TlUF6 (R-3)

This crystal was modelled from CsUF6 (R-3) by replacing Cs by Tl.

We optimised the atoms and lattice with plane-wave PBEsol, keeping the symmetry. For comparison we relaxed it with the hybrid HSE06.

Computing times, on virtual CPUs of a shared AMD EPYC server
Method | k-points | One run
PBEsol | 5×5×5 | 36 s on 1 CPU
r2SCAN | 5×5×5 | 45 s on 1 CPU
HISS | 3×3×3 | 1.9 min on 2 CPUs
HSE06 | 3×3×3 | 95 s on 2 CPUs
One run is the wall time to compute the 8-atom cell from scratch, at fixed geometry with those k-points, plus any analysis of its bands, orbitals and charges, which differs between methods. Semilocal runs correct the energies, forces and stresses of HISS and HSE06 for a coarse k-mesh, and a single run's time leaves them out.

Spin-orbit coupling is left out of the properties listed below, though the crystal holds Tl. In compounds of U, Np and Pu the orbital moment opposes the spin and is usually the larger, so a spin moment doesn't compare with a measured moment. Spin-orbit coupling is strong in a 5f shell, and a method leaves it out unless its name or settings say otherwise. Spin-orbit coupling splits 5f bands by about 1 eV, so the gaps, masses and densities of states of a method without it are rough. PBEsol: Without a Hubbard U, the 5f levels lie too near the Fermi level, and PBEsol's volumes for magnetic 5f compounds are typically 4 to 5% below the measured ones. HSE06: A partly filled 5f shell can settle in one of several states, which need not be the lowest, nor the same in every cell. The HSE06 k-mesh is coarse, which can put its gap about 0.05 eV off. Bulk TlUF6 was computed with parallel spins. At its relaxed geometry under PBEsol, the lower of two antiparallel starts ends within 15 meV per magnetic atom, so the true order is left open. A review of the runs doubts the band gap from HISS, as the k-points may have missed a band edge, or a crossing of bands.

data_TlUF6
_symmetry_space_group_name_H-M 'R-3'
_symmetry_Int_Tables_number 148
_cell_length_a 7.799
_cell_length_b 7.799
_cell_length_c 8.061
_cell_angle_alpha 90
_cell_angle_beta 90
_cell_angle_gamma 120
loop_
_atom_site_label
_atom_site_fract_x
_atom_site_fract_y
_atom_site_fract_z
F1 0.1763 0.2361 0.1544
Tl1 0 0 0.5
U1 0 0 0

Property | Method and value
Band gap (eV) | PBEsol gives 0.80, HSE06 gives 4.34
Formation energy (eV/atom) | PBEsol gives −3.074, HSE06 gives −3.405
Spin moment per atom (μB) | PBEsol gives 0.12, HSE06 gives 0.12
Volume per atom (Å³) | PBEsol gives 17.69, HSE06 gives 19.54

In PBEsol the valence edge is mainly U f; the conduction edge is mainly U f. The hybrid HISS in a DFT program disagrees on the band gap, giving 6.10 eV. LDA+U in a DFT program disagrees on the volume per atom, giving 15.48 Å³.

A sample of this composition has been made, with a cell that fits C2/m (Scheibe et al., 2025).

At 0 K, PBEsol finds no imaginary vibration at the zone centre.